Relaxed structures: VSn4

In VSn4, every V atom was replaced by Nb or Mo. Each began in the structure of VSn4, and the atoms and the lattice relaxed within its symmetry.

NbSn4 (I-42m), relaxed in r2SCAN (VASP):
{"group": "I-42m", "cell": {"a": 5.962, "c": 7.104}, "sites": [["Nb", "2a", 0, 0, 0], ["Sn", "8i", 0.1965, 0.1965, 0.3317]]}

MoSn4 (I-42m), relaxed in r2SCAN (VASP):
{"group": "I-42m", "cell": {"a": 5.952, "c": 6.81}, "sites": [["Mo", "2a", 0, 0, 0], ["Sn", "8i", 0.1971, 0.1971, 0.3374]]}

NbSn4 (I-42m), held on the lattice of VSn4, relaxed in PBEsol (GPAW):
{"group": "I-42m", "cell": {"a": 6.034, "c": 6.475}, "sites": [["Nb", "2a", 0, 0, 0], ["Sn", "8i", 0.205, 0.205, 0.3312]]}

NbSn4 (I-42m), held on the lattice of VSn4, relaxed in r2SCAN (VASP):
{"group": "I-42m", "cell": {"a": 6.353, "c": 6.353}, "sites": [["Nb", "2a", 0, 0, 0], ["Sn", "8i", 0.2146, 0.2146, 0.3197]]}
